Relaxed structures from a DFT study of Mo on Al's site in AlSb (F-43m)

They can include metastable forms and reference structures, such as a clean host or a free molecule. Learned potentials proposed many of the starting structures, and made any amorphous part.

A periodic cell (Al26MoSb27, charge -2, atomic moments summing to 0.8 μB), relaxed in r2SCAN+rVV10:
54
Lattice="9.2372 0 -9.2372 0 9.2372 -9.2372 9.2372 9.2372 0" pbc="T T T"
Al 12.232 12.234 -18.39
Al 15.423 15.421 -18.362
Sb 10.562 10.574 -17.159
Sb 17.04 17.065 -17.054
Sb 13.84 13.814 -16.941
Al 12.25 9.368 -15.47
Al 9.33 12.234 -15.486
Al 15.399 12.32 -15.358
Al 12.339 15.376 -15.376
Al 18.434 15.454 -15.437
Al 15.437 18.458 -15.441
Sb 10.8 7.731 -13.879
Sb 7.709 10.808 -13.868
Sb 10.775 13.814 -13.874
Sb 13.899 10.729 -13.822
Sb 16.971 13.857 -13.834
Sb 13.868 16.958 -13.847
Al 6.169 6.157 -12.31
Al 12.347 6.22 -12.288
Al 9.248 9.252 -12.327
Al 12.36 12.318 -12.322
Al 6.189 12.356 -12.293
Al 9.361 15.427 -12.286
Al 12.276 18.458 -12.275
Al 9.213 3.026 -12.236
Al 15.546 9.394 -12.173
Sb 10.815 4.627 -10.77
Sb 7.715 7.709 -10.765
Sb 4.615 10.809 -10.769
Sb 10.796 10.789 -10.764
Sb 13.913 7.751 -10.724
Sb 7.744 13.9 -10.737
Sb 13.88 13.856 -10.747
Sb 10.663 17.074 -10.665
Sb 17.242 10.654 -10.472
Al 15.476 12.263 -9.267
Al 12.28 15.454 -9.282
Al 9.254 6.147 -9.225
Al 6.155 9.252 -9.23
Al 12.353 9.267 -9.199
Al 9.277 12.345 -9.205
Sb 7.71 4.624 -7.665
Sb 4.605 7.728 -7.68
Sb 10.799 7.704 -7.68
Sb 7.718 10.789 -7.683
Sb 13.879 10.826 -7.672
Sb 10.802 13.905 -7.678
Al 3.105 3.131 -6.135
Al 6.194 6.217 -6.131
Al 9.283 9.267 -6.124
Sb 4.65 4.672 -4.591
Sb 7.758 7.749 -4.566
Sb 10.809 10.826 -4.596
Mo 7.792 7.796 -1.448

A periodic cell (Al26MoSb27, charge -2, atomic moments summing to 3.7 μB), relaxed in r2SCAN+rVV10:
54
Lattice="9.2372 0 -9.2372 0 9.2372 -9.2372 9.2372 9.2372 0" pbc="T T T"
Al 12.219 12.219 -18.397
Al 15.416 15.407 -18.283
Sb 10.534 10.566 -17.186
Sb 13.816 13.798 -16.933
Sb 17.049 17.057 -16.917
Al 12.209 9.348 -15.509
Al 9.326 12.221 -15.499
Al 9.207 6.184 -15.385
Al 6.186 9.218 -15.381
Al 15.395 12.321 -15.363
Al 12.335 15.379 -15.377
Sb 10.801 7.726 -13.87
Sb 13.833 10.747 -13.882
Sb 7.718 10.816 -13.858
Sb 10.773 13.807 -13.894
Sb 16.963 13.841 -13.823
Sb 13.865 16.937 -13.836
Al 9.232 3.058 -12.251
Al 6.173 6.148 -12.302
Al 12.355 6.221 -12.291
Al 3.072 9.216 -12.285
Al 9.251 9.252 -12.324
Al 15.488 9.436 -12.263
Al 12.349 12.324 -12.325
Al 6.195 12.353 -12.284
Al 9.398 15.427 -12.311
Sb 10.827 4.635 -10.769
Sb 7.715 7.709 -10.764
Sb 4.616 10.811 -10.768
Sb 10.801 10.791 -10.767
Sb 13.883 13.845 -10.751
Sb 13.954 7.737 -10.748
Sb 7.73 13.937 -10.747
Sb 10.761 17.058 -10.664
Sb 17.158 10.734 -10.558
Al 6.227 3.062 -9.252
Al 12.31 15.425 -9.277
Al 9.259 6.149 -9.226
Al 6.153 9.252 -9.232
Al 12.368 9.257 -9.221
Al 9.259 12.348 -9.226
Sb 7.717 4.632 -7.661
Sb 4.601 7.726 -7.69
Sb 10.811 7.705 -7.69
Sb 7.712 10.798 -7.689
Sb 13.893 10.808 -7.67
Sb 10.793 13.896 -7.68
Al 3.102 3.115 -6.141
Al 6.189 6.221 -6.147
Al 9.271 9.258 -6.147
Sb 4.652 4.665 -4.599
Sb 7.738 7.744 -4.569
Sb 10.804 10.806 -4.596
Mo 7.885 7.857 -1.305

A periodic cell (Al26MoSb27, atomic moments summing to 2.4 μB), relaxed in r2SCAN+rVV10:
54
Lattice="9.2372 0 -9.2372 0 9.2372 -9.2372 9.2372 9.2372 0" pbc="T T T"
Al 12.209 12.211 -18.403
Al 15.35 15.361 -18.309
Sb 10.538 10.556 -17.182
Sb 16.985 16.989 -16.998
Sb 13.788 13.771 -16.912
Al 12.216 9.35 -15.503
Al 9.317 12.211 -15.51
Al 9.249 6.191 -15.392
Al 6.19 9.262 -15.4
Al 15.418 12.331 -15.363
Al 12.339 15.399 -15.379
Sb 10.807 7.749 -13.864
Sb 7.728 10.821 -13.851
Sb 13.827 10.778 -13.892
Sb 10.806 13.771 -13.93
Sb 16.966 13.858 -13.821
Sb 13.877 16.948 -13.839
Al 9.418 15.364 -12.364
Al 9.265 3.062 -12.254
Al 6.184 6.168 -12.295
Al 12.347 6.21 -12.307
Al 3.08 9.262 -12.287
Al 9.246 9.253 -12.314
Al 15.452 9.466 -12.267
Al 12.355 12.331 -12.3
Sb 10.83 4.644 -10.751
Sb 7.719 7.717 -10.759
Sb 4.633 10.822 -10.752
Sb 10.795 10.794 -10.768
Sb 13.951 7.741 -10.741
Sb 7.74 13.945 -10.745
Sb 13.895 13.858 -10.75
Sb 10.72 16.994 -10.723
Sb 17.156 10.684 -10.558
Al 6.223 3.061 -9.212
Al 3.087 6.19 -9.228
Al 9.252 6.159 -9.226
Al 6.166 9.253 -9.231
Al 12.349 9.272 -9.2
Al 9.281 12.345 -9.199
Sb 4.617 7.748 -7.671
Sb 10.797 7.706 -7.683
Sb 7.714 10.793 -7.683
Sb 13.879 10.813 -7.669
Sb 10.806 13.89 -7.67
Sb 7.729 4.643 -7.65
Al 3.104 3.115 -6.136
Al 6.175 6.209 -6.131
Al 9.281 9.272 -6.129
Sb 4.639 4.665 -4.604
Sb 10.81 10.814 -4.597
Sb 7.743 7.738 -4.527
Al 6.175 3.127 -3.07
Mo 7.888 7.845 -1.352

A periodic cell (Al63MoSb64, charge +1, atomic moments summing to 1.7 μB), relaxed in r2SCAN+rVV10:
128
Lattice="-12.3163 0 12.3163 0 12.3163 12.3163 -12.3163 12.3163 0" pbc="T T T"
Al -3.083 3.085 0.032
Al -6.144 6.147 0.016
Al -9.21 9.212 0.025
Al -3.107 0.028 3.106
Al -6.169 3.091 3.087
Al -0.033 3.081 3.08
Al -9.231 6.161 3.087
Al -3.085 6.171 3.093
Al -12.294 9.213 3.107
Al -6.15 9.241 3.094
Al -9.229 12.298 3.084
Sb -4.62 4.623 4.625
Sb -7.698 7.708 4.623
Sb -10.778 10.782 4.63
Sb -13.858 13.853 4.636
Al -0.007 6.145 6.143
Al -6.159 0.022 6.158
Al -9.236 3.094 6.151
Al -3.078 3.094 6.168
Al -12.305 6.147 6.172
Al -6.156 6.168 6.161
Al -15.39 9.232 6.172
Al -9.228 9.245 6.165
Al -3.083 9.241 6.16
Al -12.317 12.313 6.178
Al -9.241 15.389 6.162
Sb -7.692 4.623 7.695
Sb -10.775 7.71 7.697
Sb -4.614 7.704 7.702
Sb -13.855 10.771 7.709
Sb -7.695 10.794 7.697
Sb -16.922 13.858 7.702
Sb -10.774 13.857 7.705
Sb -13.846 16.938 7.707
Al -9.21 0.029 9.209
Al -12.287 3.084 9.235
Al -6.144 3.091 9.232
Al -15.39 6.156 9.244
Al -9.226 6.172 9.227
Al -3.08 6.157 9.233
Al -18.462 9.233 9.244
Al -12.309 9.241 9.244
Al -6.161 9.242 9.226
Al -0.024 9.213 9.208
Al -15.388 12.316 9.243
Al -9.24 12.315 9.24
Al -3.09 12.303 9.229
Al -12.316 15.389 9.241
Al -6.162 15.389 9.243
Al -9.238 18.461 9.239
Sb -10.776 4.641 10.773
Sb -13.858 7.706 10.771
Sb -7.694 7.709 10.774
Sb -16.922 10.772 10.777
Sb -10.773 10.782 10.782
Sb -4.634 10.785 10.777
Sb -19.995 13.855 10.773
Sb -13.846 13.85 10.78
Sb -7.707 13.859 10.776
Sb -16.923 16.936 10.78
Sb -10.774 16.925 10.776
Sb -13.85 20 10.781
Al -9.235 3.084 12.279
Al -6.172 6.144 12.303
Al -12.318 6.177 12.315
Al -15.386 9.239 12.322
Al -9.24 9.237 12.313
Al -3.108 9.212 12.288
Al -18.455 12.313 12.315
Al -12.312 12.313 12.318
Al -6.178 12.316 12.318
Al -15.389 15.387 12.312
Al -9.242 15.389 12.322
Al -12.316 18.453 12.318
Mo -12.316 24.569 12.316
Sb -23.112 13.842 13.832
Sb -13.858 4.638 13.858
Sb -16.932 7.709 13.861
Sb -10.772 7.703 13.857
Sb -19.999 10.778 13.856
Sb -13.846 10.778 13.857
Sb -7.707 10.772 13.857
Sb -10.777 13.847 13.857
Sb -16.924 13.855 13.857
Sb -4.636 13.857 13.858
Sb -20.027 16.92 13.859
Sb -13.858 16.924 13.858
Sb -7.708 16.936 13.856
Sb -16.949 19.996 13.859
Sb -10.78 20.001 13.854
Sb -13.885 23.07 13.879
Al -9.243 6.157 15.389
Al -12.316 9.235 15.392
Al -6.17 9.233 15.39
Al -15.389 12.312 15.392
Al -9.241 12.313 15.393
Al -18.468 15.389 15.387
Al -12.312 15.389 15.391
Al -15.393 18.462 15.394
Sb -13.853 7.709 16.941
Sb -16.929 10.789 16.941
Sb -10.775 10.771 16.927
Sb -20.019 13.868 16.925
Sb -13.858 13.86 16.926
Sb -7.71 13.86 16.93
Sb -23.088 16.918 16.921
Sb -16.938 16.928 16.936
Sb -10.781 16.938 16.924
Sb -20.013 20.001 16.933
Sb -13.86 19.997 16.948
Sb -16.946 23.077 16.947
Al -9.241 9.231 18.462
Al -18.476 12.323 18.47
Al -12.315 12.316 18.453
Al -15.391 15.39 18.471
Al -18.474 18.467 18.474
Sb -13.853 10.788 20.004
Sb -16.934 13.866 20.015
Sb -10.777 13.856 19.998
Sb -20.011 16.929 20.012
Sb -13.86 16.922 20.025
Sb -23.088 19.997 20.002
Sb -16.935 20.001 20.015
Sb -20.002 23.077 20.002
Sb -13.837 13.841 23.114
Sb -16.925 16.922 23.09
Sb -20 19.996 23.091
Sb -23.068 23.071 23.066

A periodic cell (Al63MoSb64, charge -1, atomic moments summing to 1.6 μB), relaxed in r2SCAN+rVV10:
128
Lattice="-12.3163 0 12.3163 0 12.3163 12.3163 -12.3163 12.3163 0" pbc="T T T"
Al -6.156 3.102 3.087
Al -9.231 6.176 3.087
Sb -4.612 4.641 4.624
Sb -7.693 7.725 4.623
Sb -10.774 10.807 4.581
Sb -13.856 13.858 4.574
Al -3.074 3.069 6.141
Al -0.006 6.113 6.111
Al -9.255 9.266 6.147
Al -12.328 12.321 6.127
Al -9.23 3.101 6.162
Al -12.326 6.169 6.167
Al -6.16 6.175 6.157
Sb -7.693 4.641 7.705
Sb -10.777 7.712 7.699
Sb -4.621 7.722 7.697
Sb -13.86 10.789 7.688
Sb -7.695 10.787 7.708
Sb -16.943 13.859 7.689
Sb -10.785 13.861 7.685
Sb -13.866 16.947 7.702
Al -6.174 3.069 9.241
Al -15.388 6.152 9.244
Al -3.075 6.21 9.241
Al -12.326 9.246 9.235
Al -6.131 9.262 9.25
Al -15.4 12.322 9.231
Al -9.24 12.333 9.238
Al -12.314 15.404 9.231
Al -9.251 6.163 9.252
Sb -10.769 4.595 10.786
Sb -13.849 7.7 10.784
Sb -7.693 7.716 10.78
Sb -16.942 10.788 10.77
Sb -10.781 10.789 10.775
Sb -4.582 10.798 10.819
Sb -20.056 13.857 10.778
Sb -13.859 13.87 10.772
Sb -7.689 13.863 10.784
Sb -16.929 16.947 10.765
Sb -10.785 16.953 10.779
Sb -13.841 20.114 10.784
Mo -1.459 10.859 10.859
Al -12.321 6.13 12.313
Al -6.2 6.116 12.308
Al -18.467 6.168 12.307
Al -15.398 9.247 12.307
Al -9.245 9.244 12.321
Al -18.502 12.32 12.304
Al -12.319 12.329 12.313
Al -6.142 12.34 12.348
Al -15.4 15.404 12.318
Al -9.236 15.41 12.32
Al -12.304 18.524 12.327
Al -21.653 15.298 12.394
Al -15.449 21.562 12.462
Sb -23.304 13.645 13.641
Sb -13.758 23.198 13.688
Sb -16.945 13.86 13.847
Sb -20.05 16.893 13.84
Sb -13.852 16.953 13.847
Sb -13.849 4.593 13.862
Sb -16.934 7.711 13.856
Sb -10.781 7.689 13.851
Sb -20.049 10.806 13.856
Sb -13.856 10.789 13.853
Sb -7.7 10.786 13.859
Sb -10.776 13.867 13.857
Sb -4.619 13.882 13.87
Sb -7.696 16.954 13.857
Sb -16.982 19.943 13.879
Sb -10.764 20.034 13.869
Al -3.046 12.288 15.313
Al -21.636 12.425 15.309
Al -24.554 15.296 15.291
Al -12.339 21.617 15.324
Al -15.381 6.162 15.382
Al -12.31 9.243 15.389
Al -6.165 9.233 15.399
Al -18.485 9.266 15.378
Al -15.393 12.331 15.394
Al -9.236 12.328 15.403
Al -18.487 15.395 15.398
Al -12.312 15.409 15.398
Al -21.558 18.45 15.387
Al -15.385 18.465 15.422
Sb -13.852 7.716 16.941
Sb -16.923 10.785 16.939
Sb -10.776 10.784 16.941
Sb -20.021 13.842 16.925
Sb -13.846 13.86 16.945
Sb -7.695 13.873 16.939
Sb -23.107 16.891 16.893
Sb -16.928 16.917 16.946
Sb -10.776 16.954 16.94
Sb -20.014 19.997 16.927
Sb -13.844 20.049 16.916
Sb -16.922 23.099 16.909
Al -15.381 9.262 18.506
Al -18.472 12.323 18.476
Al -12.286 12.338 18.5
Al -6.163 12.31 18.47
Al -21.549 15.394 18.458
Al -15.386 15.391 18.501
Al -18.47 18.466 18.476
Al -21.54 21.548 18.463
Al -15.401 21.557 18.469
Sb -16.905 13.822 20.039
Sb -10.761 13.882 20.018
Sb -19.999 16.916 20.016
Sb -13.837 16.915 20.047
Sb -23.059 19.935 19.956
Sb -16.93 20.007 20.014
Sb -20.038 23.098 20.029
Sb -13.811 10.792 20.064
Al -24.474 21.547 21.494
Al -18.476 21.554 21.546
Al -9.318 12.287 21.59
Al -12.338 15.321 21.614
Al -18.446 15.389 21.558
Al -21.522 18.462 21.562
Al -15.29 12.457 21.67
Sb -16.906 16.916 23.109
Sb -20.032 20.048 23.103
Sb -23.265 23.192 23.187
Sb -13.602 13.721 23.347
Al -15.34 15.32 24.607
Al -21.625 21.616 24.608

A periodic cell (Al63MoSb64, charge -3), relaxed in r2SCAN+rVV10:
128
Lattice="-12.3163 0 12.3163 0 12.3163 12.3163 -12.3163 12.3163 0" pbc="T T T"
Al -6.151 3.091 3.076
Al -9.247 6.19 3.07
Sb -4.614 4.638 4.621
Sb -7.698 7.724 4.618
Sb -10.785 10.792 4.568
Sb -13.864 13.854 4.568
Al -9.258 9.276 6.141
Al -12.324 12.321 6.114
Al -15.38 15.384 6.135
Al -9.242 3.091 6.168
Al -12.333 6.166 6.167
Al -6.156 6.18 6.16
Sb -7.695 4.638 7.702
Sb -10.772 7.708 7.694
Sb -4.617 7.717 7.699
Sb -13.859 10.784 7.683
Sb -7.686 10.778 7.704
Sb -16.943 13.867 7.688
Sb -10.783 13.859 7.683
Sb -13.87 16.948 7.694
Al -12.325 9.24 9.232
Al -15.404 12.317 9.227
Al -9.228 12.331 9.232
Al -12.314 15.41 9.228
Al -9.256 6.154 9.26
Al -3.065 6.206 9.251
Al -6.113 9.268 9.266
Al -18.495 15.384 9.252
Sb -10.78 4.581 10.775
Sb -13.851 7.691 10.782
Sb -7.691 7.71 10.772
Sb -16.947 10.784 10.773
Sb -10.776 10.785 10.772
Sb -4.556 10.793 10.787
Mo -1.543 10.785 10.774
Sb -20.062 13.853 10.767
Sb -13.863 13.867 10.769
Sb -7.68 13.85 10.792
Sb -16.938 16.947 10.762
Sb -10.786 16.954 10.782
Sb -13.859 20.078 10.773
Al -12.317 6.118 12.315
Al -18.467 6.166 12.302
Al -15.399 9.24 12.308
Al -9.234 9.24 12.322
Al -18.516 12.321 12.308
Al -12.318 12.326 12.313
Al -6.096 12.312 12.322
Al -15.404 15.41 12.318
Al -9.233 15.405 12.308
Al -18.482 18.47 12.323
Al -12.324 18.541 12.308
Al -21.64 15.308 12.394
Al -15.323 21.638 12.436
Sb -23.292 13.669 13.653
Sb -13.684 23.294 13.687
Sb -20.062 10.791 13.847
Sb -16.948 13.859 13.849
Sb -20.034 16.914 13.834
Sb -13.85 16.955 13.846
Sb -16.926 20.021 13.837
Sb -13.857 4.581 13.853
Sb -16.937 7.708 13.861
Sb -10.782 7.69 13.851
Sb -13.859 10.786 13.857
Sb -7.686 10.789 13.851
Sb -10.775 13.868 13.857
Sb -4.61 13.877 13.866
Sb -7.699 16.953 13.856
Sb -10.777 20.049 13.857
Al -3.03 12.26 15.291
Al -21.639 12.421 15.308
Al -24.553 15.308 15.305
Al -12.387 21.631 15.294
Al -15.372 6.154 15.377
Al -12.31 9.241 15.399
Al -18.491 9.275 15.375
Al -15.4 12.331 15.405
Al -9.234 12.315 15.398
Al -18.492 15.399 15.402
Al -12.324 15.406 15.399
Al -21.556 18.452 15.392
Al -15.401 18.485 15.4
Al -18.467 21.546 15.392
Sb -13.859 7.709 16.942
Sb -16.928 10.778 16.946
Sb -10.779 10.789 16.947
Sb -20.018 13.832 16.929
Sb -7.697 13.87 16.938
Sb -23.114 16.914 16.913
Sb -16.926 16.923 16.941
Sb -10.777 16.954 16.935
Sb -20.019 20.006 16.929
Sb -13.843 20.039 16.914
Sb -16.923 23.109 16.91
Sb -13.84 13.851 16.953
Al -15.365 9.268 18.519
Al -18.456 12.335 18.493
Al -12.309 12.313 18.535
Al -21.547 15.398 18.455
Al -15.389 15.39 18.502
Al -24.624 18.47 18.467
Al -18.474 18.466 18.474
Al -21.555 21.546 18.482
Al -15.405 21.552 18.459
Al -18.478 24.621 18.473
Sb -10.768 13.877 20.026
Sb -20.007 16.922 20.022
Sb -13.829 16.909 20.048
Sb -23.11 20.021 20.024
Sb -16.931 20.008 20.019
Sb -20.04 23.108 20.028
Sb -13.842 10.792 20.074
Sb -16.884 13.825 20.065
Al -21.548 18.484 21.547
Al -18.49 21.552 21.546
Al -12.377 15.283 21.637
Al -18.447 15.39 21.56
Al -15.392 18.455 21.557
Al -24.511 21.639 21.627
Al -21.659 24.575 21.606
Al -15.26 12.448 21.685
Sb -16.903 16.91 23.12
Sb -20.035 20.039 23.107
Sb -23.265 23.296 23.271
Sb -13.581 13.673 23.372
Al -15.316 15.283 24.575
Al -21.655 21.63 24.563

A periodic cell (Al63MoSb64, charge +1, atomic moments summing to 1.7 μB), relaxed in r2SCAN+rVV10:
128
Lattice="-12.3163 0 12.3163 0 12.3163 12.3163 -12.3163 12.3163 0" pbc="T T T"
Al -3.098 3.097 0.029
Al -6.161 6.161 0.017
Al -9.225 9.22 0.023
Al -3.098 0.025 3.098
Al -6.163 3.086 3.093
Al -0.03 3.095 3.097
Al -9.23 6.159 3.089
Al -3.084 6.164 3.089
Al -12.294 9.22 3.092
Al -9.227 12.286 3.088
Sb -4.618 4.623 4.626
Sb -7.695 7.708 4.62
Sb -10.781 10.776 4.629
Sb -13.858 13.853 4.634
Al -6.158 0.003 6.16
Al -9.229 3.087 6.155
Al -3.085 3.084 6.166
Al -12.306 6.162 6.16
Al -6.156 6.168 6.159
Al -0.011 6.157 6.161
Al -15.395 9.228 6.165
Al -9.231 9.239 6.165
Al -12.322 12.31 6.173
Al -9.243 15.384 6.163
Sb -7.691 4.622 7.695
Sb -10.774 7.705 7.702
Sb -4.614 7.707 7.695
Sb -13.859 10.765 7.704
Sb -7.699 10.79 7.698
Sb -16.931 13.848 7.7
Sb -10.78 13.851 7.704
Sb -13.854 16.93 7.703
Al -9.22 0.025 9.217
Al -12.293 3.098 9.217
Al -6.15 3.083 9.228
Al -15.392 6.161 9.244
Al -9.23 6.162 9.228
Al -3.085 6.154 9.229
Al -18.469 9.228 9.24
Al -12.31 9.241 9.245
Al -6.164 9.239 9.227
Al -0.027 9.22 9.222
Al -15.392 12.31 9.24
Al -9.238 12.318 9.244
Al -3.097 12.292 9.221
Al -12.319 15.387 9.242
Al -6.164 15.391 9.246
Al -9.242 18.458 9.242
Sb -10.777 4.633 10.772
Sb -13.851 7.701 10.777
Sb -7.695 7.699 10.769
Sb -16.929 10.766 10.773
Sb -10.769 10.776 10.782
Sb -4.632 10.778 10.778
Sb -13.851 13.843 10.779
Sb -19.999 13.854 10.773
Sb -7.701 13.855 10.784
Sb -16.928 16.93 10.774
Sb -10.777 16.921 10.781
Sb -13.854 19.998 10.778
Mo -12.318 0.005 12.314
Al -9.221 3.095 12.284
Al -12.314 6.169 12.317
Al -6.155 6.156 12.301
Al -15.387 9.239 12.318
Al -9.231 9.234 12.314
Al -3.095 9.22 12.289
Al -18.461 12.31 12.31
Al -12.308 12.313 12.32
Al -6.171 12.313 12.323
Al -15.39 15.386 12.31
Al -9.238 15.391 12.327
Al -12.317 18.456 12.317
Sb -13.857 4.634 13.857
Sb -16.927 7.703 13.857
Sb -10.767 7.695 13.854
Sb -20.002 10.774 13.851
Sb -13.845 10.773 13.855
Sb -7.699 10.769 13.862
Sb -16.928 13.85 13.851
Sb -10.772 13.849 13.864
Sb -23.091 13.866 13.857
Sb -4.634 13.857 13.86
Sb -20.009 16.933 13.856
Sb -13.854 16.921 13.855
Sb -7.7 16.934 13.864
Sb -16.933 20.005 13.861
Sb -10.779 19.999 13.855
Sb -13.863 23.093 13.859
Al -18.464 9.237 15.401
Al -12.308 9.233 15.39
Al -15.386 12.314 15.389
Al -9.235 12.311 15.4
Al -18.47 15.384 15.386
Al -12.308 15.393 15.397
Al -21.554 18.469 15.394
Al -15.392 18.458 15.391
Al -18.479 21.544 15.395
Sb -13.849 7.701 16.931
Sb -16.929 10.786 16.931
Sb -10.772 10.768 16.933
Sb -20.019 13.858 16.927
Sb -13.851 13.854 16.93
Sb -7.699 13.853 16.938
Sb -23.09 16.933 16.941
Sb -16.938 16.924 16.932
Sb -10.774 16.937 16.937
Sb -20.011 20 16.938
Sb -13.863 20.007 16.933
Sb -16.937 23.078 16.939
Al -15.396 9.237 18.464
Al -18.474 12.315 18.47
Al -12.313 12.312 18.461
Al -15.391 15.389 18.467
Al -18.475 18.459 18.475
Al -21.554 21.544 18.47
Sb -13.855 10.779 20.002
Sb -16.938 13.866 20.014
Sb -10.777 13.856 20
Sb -20.016 16.924 20.015
Sb -13.865 16.939 20.008
Sb -23.088 20.006 20.017
Sb -16.939 20 20.012
Sb -20.011 23.078 20.012
Sb -13.863 13.866 23.087
Sb -16.941 16.94 23.093
Sb -20.017 20.005 23.088
Sb -23.091 23.093 23.087

A periodic cell (Al63MoSb64, charge -1, atomic moments summing to 1.6 μB), relaxed in r2SCAN+rVV10:
128
Lattice="-12.3163 0 12.3163 0 12.3163 12.3163 -12.3163 12.3163 0" pbc="T T T"
Al -6.154 3.1 3.085
Al -9.233 6.178 3.084
Sb -4.61 4.639 4.621
Sb -7.696 7.721 4.621
Sb -10.772 10.804 4.583
Sb -13.851 13.859 4.569
Al -3.072 3.068 6.138
Al -0.007 6.118 6.114
Al -9.254 9.265 6.146
Al -12.328 12.321 6.126
Al -9.232 3.1 6.164
Al -12.327 6.169 6.167
Al -6.162 6.171 6.155
Al -3.071 9.261 6.189
Sb -7.695 4.639 7.707
Sb -10.776 7.712 7.695
Sb -4.622 7.713 7.695
Sb -13.859 10.787 7.688
Sb -7.696 10.785 7.706
Sb -16.946 13.86 7.685
Sb -10.786 13.86 7.683
Sb -13.87 16.947 7.7
Al -6.176 3.067 9.243
Al -15.388 6.152 9.245
Al -3.072 6.21 9.243
Al -12.324 9.246 9.234
Al -6.13 9.261 9.244
Al -15.402 12.323 9.229
Al -9.241 12.334 9.236
Al -12.315 15.406 9.23
Al -9.253 6.164 9.251
Sb -10.768 4.592 10.787
Sb -13.85 7.701 10.782
Sb -7.691 7.718 10.773
Sb -16.942 10.786 10.772
Sb -10.778 10.788 10.775
Sb -4.584 10.789 10.82
Mo -1.471 10.857 10.849
Sb -20.06 13.857 10.78
Sb -13.859 13.869 10.771
Sb -7.691 13.861 10.784
Sb -16.93 16.947 10.762
Sb -10.786 16.956 10.778
Sb -13.842 20.113 10.784
Al -12.322 6.131 12.313
Al -6.199 6.121 12.306
Al -18.467 6.169 12.306
Al -15.398 9.246 12.309
Al -9.244 9.242 12.321
Al -18.504 12.319 12.304
Al -12.318 12.33 12.315
Al -6.14 12.341 12.347
Al -15.401 15.406 12.317
Al -9.236 15.413 12.318
Al -12.307 18.526 12.324
Al -21.652 15.3 12.403
Al -15.437 21.568 12.47
Sb -23.28 13.637 13.664
Sb -13.73 23.208 13.68
Sb -16.947 13.859 13.845
Sb -20.045 16.894 13.843
Sb -13.852 16.955 13.845
Sb -13.848 4.591 13.864
Sb -16.937 7.712 13.856
Sb -10.782 7.687 13.851
Sb -20.048 10.802 13.858
Sb -13.856 10.787 13.855
Sb -7.696 10.783 13.858
Sb -10.774 13.869 13.859
Sb -4.61 13.878 13.872
Sb -7.694 16.954 13.858
Sb -16.981 19.948 13.877
Sb -10.766 20.037 13.866
Al -3.033 12.28 15.308
Al -21.624 12.417 15.322
Al -24.545 15.298 15.292
Al -12.337 21.619 15.324
Al -15.382 6.163 15.38
Al -12.311 9.242 15.391
Al -18.487 9.264 15.38
Al -15.396 12.332 15.393
Al -9.236 12.325 15.402
Al -18.483 15.395 15.4
Al -12.315 15.411 15.398
Al -21.557 18.454 15.389
Al -15.385 18.469 15.421
Al -18.478 21.551 15.403
Sb -13.859 7.717 16.942
Sb -16.924 10.783 16.938
Sb -10.776 10.781 16.943
Sb -20.016 13.844 16.93
Sb -13.846 13.857 16.944
Sb -7.695 13.871 16.938
Sb -23.104 16.893 16.897
Sb -16.926 16.917 16.947
Sb -10.776 16.954 16.939
Sb -20.015 19.998 16.931
Sb -13.84 20.048 16.914
Sb -16.917 23.104 16.907
Al -18.472 12.318 18.476
Al -12.288 12.338 18.5
Al -6.165 12.304 18.468
Al -21.547 15.395 18.462
Al -15.382 15.392 18.498
Al -18.467 18.468 18.477
Al -21.541 21.55 18.47
Al -15.399 21.557 18.465
Sb -16.915 13.834 20.031
Sb -10.759 13.877 20.024
Sb -19.997 16.917 20.017
Sb -13.837 16.915 20.046
Sb -23.065 19.943 19.962
Sb -16.928 20.01 20.015
Sb -20.04 23.103 20.034
Sb -13.81 10.783 20.056
Al -24.47 21.56 21.507
Al -18.479 21.554 21.547
Al -9.324 12.279 21.602
Al -15.314 12.439 21.64
Al -12.339 15.324 21.611
Al -18.449 15.391 21.562
Al -21.523 18.465 21.561
Sb -16.905 16.916 23.111
Sb -20.034 20.047 23.107
Sb -23.272 23.204 23.217
Sb -13.646 13.718 23.301
Al -15.34 15.324 24.607
Al -21.625 21.617 24.611
